Computed properties of SrYMg4Pd2 (Amm2)

This crystal was derived from SrCaMg4Pt2 (Amm2) by replacing Ca by Y, then replacing Pt by Pd.

r2SCAN: meta-GGA DFT (our DFT code), gave the structure
HSE06: hybrid DFT (our DFT code), relaxed for itself
PBEsol: plane-wave DFT (our DFT code), relaxed for itself
MACE-MPA-0: machine-learned potential, relaxed for itself

Computing times, on virtual CPUs of a shared AMD EPYC server
Method | k-points | One run
r2SCAN (our DFT code) | 5×9×9 | 2.2 min on 1 CPU
PBEsol (our DFT code) | 5×9×9 | 97 s on 1 CPU
mBEEF (VASP) | 5×9×9 | not given
r2SCAN (our DFT code, second run) | 5×9×9 | 94 s on 1 CPU
HSE06 (our DFT code) | 4×7×7 | 1.7 min on 6 CPUs
MACE-MPA-0 | n/a | under 1 s on 1 CPU
One run is the wall time to compute the 8-atom cell from scratch, at fixed geometry with those k-points, plus any analysis of its bands, orbitals and charges, which differs between methods.

HSE06 tends to make a metal's bands too wide and its moments too large, so a GGA is often nearer to measurement. The density of states is a broadened average over interpolated bands, and can be 20% or more from the value at the Fermi level itself.

The crystal is orthorhombic (Amm2). Its primitive cell in extended XYZ format, in Å:
8
Lattice="-8.3682 0 0 0 -2.1078 5.2942 0 2.1129 5.2922" pbc="T T T"
Mg -1.669 0.001 3.048
Mg -6.699 0.001 3.048
Mg -2.609 0.003 6.333
Mg -5.759 0.003 6.333
Y -4.184 0.005 9.353
Sr 0 0 0.025
Pd 0 0.004 7.613
Pd -4.184 0.001 1.859

At 0 K, MACE-MPA-0 finds no imaginary vibration in a supercell of 64 atoms.

Property | r2SCAN | HSE06 | PBEsol | MACE-MPA-0
Formation energy (eV/atom) | −0.473 | −0.540 | −0.456 | −0.483
Volume per atom (Å³) | 23.37 | 23.52 | 22.76 | 23.65
Bulk modulus (GPa) | n/a | n/a | n/a | 49
Density of states at E_F (states/eV per atom) | 0.57 | 0.47 | 0.59 | n/a

It has no band gap in r2SCAN. It has none in HSE06 either.